Relaxed structures: BP

In BP, a fraction x of the P atoms was replaced by Sb. Every composition used one cell of 8 atoms with 4 of these sites, and the atoms and the lattice relaxed.

B4SbP3 (P-43m), relaxed in PBE (VASP):
{"group": "P-43m", "cell": {"a": 4.731}, "sites": [["B", "4e", 0.2337, 0.2337, 0.7663], ["P", "3d", 0, 0, 0.5], ["Sb", "1b", 0.5, 0.5, 0.5]]}

B2SbP (P-4m2), relaxed in PBE (VASP):
{"group": "P-4m2", "cell": {"a": 3.457, "c": 4.959}, "sites": [["B", "2g", 0, 0.5, 0.2852], ["P", "1d", 0, 0, 0.5], ["Sb", "1b", 0.5, 0.5, 0]]}

B4Sb3P (P-43m), relaxed in PBE (VASP):
{"group": "P-43m", "cell": {"a": 5.094}, "sites": [["B", "4e", 0.2691, 0.2691, 0.7309], ["P", "1b", 0.5, 0.5, 0.5], ["Sb", "3d", 0, 0, 0.5]]}
